Relaxed structures: Zn5S4Te

Films of Zn5S4Te with (100) faces were cut to different thicknesses. Each has the bulk's composition, and bare surfaces. Indices refer to the conventional cell of the ordered crystal (I-4m2). On the cubic axes of the simpler crystal in which S and Te aren't told apart, (100) is of the type {110}. The in-plane lattice was held at the bulk's, and all atoms relaxed.

Zn5S4Te (I-4m2), relaxed in LDA (VASP):
{"group": "I-4m2", "cell": {"a": 3.865, "c": 27.031}, "sites": [["S", "4f", 0, 0.5, 0.1416], ["S", "4f", 0, 0.5, 0.5472], ["Te", "2d", 0, 0.5, 0.75], ["Zn", "2a", 0, 0, 0], ["Zn", "4e", 0, 0, 0.189], ["Zn", "4e", 0, 0, 0.4057]]}

The (100) surface of Zn5S4Te (I-4m2), 3.9 Å film, relaxed in LDA (VASP):
20
Lattice="3.8651 0 0 0 27.0313 0 0 0 14.9327" pbc="T T F"
Te 0 19.713 3.528
Zn 1.933 18.88 4.896
Zn 0 21.735 5.054
S 0 25.879 5.481
Zn 1.933 24.753 5.678
S 1.933 22.55 5.855
Zn 0 16.592 6.717
S 0 14.38 6.78
S 1.933 17.735 6.78
Zn 0 0.244 7.199
Zn 1.933 13.76 7.734
S 1.933 0.865 8.153
Zn 1.933 3.076 8.216
S 0 4.22 8.152
S 0 9.034 9.078
Zn 0 11.238 9.254
S 1.933 12.364 9.452
Zn 1.933 8.219 9.878
Zn 0 5.364 10.036
Te 1.933 6.198 11.404

The (100) surface of Zn5S4Te (I-4m2), 5.8 Å film, relaxed in LDA (VASP):
30
Lattice="3.8651 0 0 0 27.0313 0 0 0 16.8654" pbc="T T F"
Te 0 20.318 6.121
S 0 3.761 6.437
S 0 9.69 6.418
S 0 14.84 6.427
S 0 25.602 6.429
Zn 1.933 8.622 6.837
Zn 1.933 2.726 6.919
Zn 1.933 13.806 6.913
Zn 1.933 18.96 6.912
Zn 1.933 24.568 6.92
S 1.933 1.032 8.433
Zn 0 4.915 8.433
Te 1.933 6.614 8.433
Zn 0 10.815 8.433
S 1.933 12.119 8.433
Zn 0 15.985 8.433
S 1.933 17.3 8.433
Zn 0 21.548 8.433
S 1.933 22.875 8.433
Zn 0 26.756 8.433
Zn 1.933 2.726 9.946
Zn 1.933 24.568 9.946
Zn 1.933 8.622 10.028
Zn 1.933 13.806 9.953
Zn 1.933 18.96 9.954
S 0 3.761 10.429
S 0 9.69 10.447
S 0 14.84 10.438
S 0 25.602 10.436
Te 0 20.318 10.745

The (100) surface of Zn5S4Te (I-4m2), 7.7 Å film, relaxed in LDA (VASP):
40
Lattice="3.8651 0 0 0 27.0313 0 0 0 18.798" pbc="T T F"
S 0 3.645 5.925
S 0 10.012 6.201
S 0 25.317 6.386
Zn 1.933 8.921 6.55
Te 0 20.157 6.511
Zn 1.933 2.691 6.572
S 0 15.063 6.803
Zn 1.933 24.398 7.085
Zn 1.933 14.019 7.278
Zn 1.933 18.936 7.523
Zn 0 5.063 7.699
Te 1.933 6.734 7.855
S 1.933 1.066 8.134
Zn 0 26.796 8.117
Zn 0 10.934 8.29
S 1.933 12.193 8.595
Zn 0 21.58 8.663
Zn 0 16.066 8.848
S 1.933 22.891 8.762
S 1.933 17.347 9.097
S 0 3.831 9.701
Zn 1.933 2.55 9.95
S 0 9.376 10.036
Zn 1.933 8.064 10.135
S 0 25.709 10.203
Zn 1.933 24.449 10.508
Zn 1.933 13.28 10.681
S 0 14.582 10.664
Te 0 20.25 10.943
Zn 1.933 18.579 11.099
Zn 0 5.42 11.275
Zn 0 0.503 11.52
Zn 0 10.882 11.713
S 1.933 1.548 11.995
Zn 0 16.207 12.226
Zn 0 22.437 12.248
Te 1.933 6.641 12.287
S 1.933 11.801 12.412
S 1.933 23.528 12.597
S 1.933 17.161 12.873
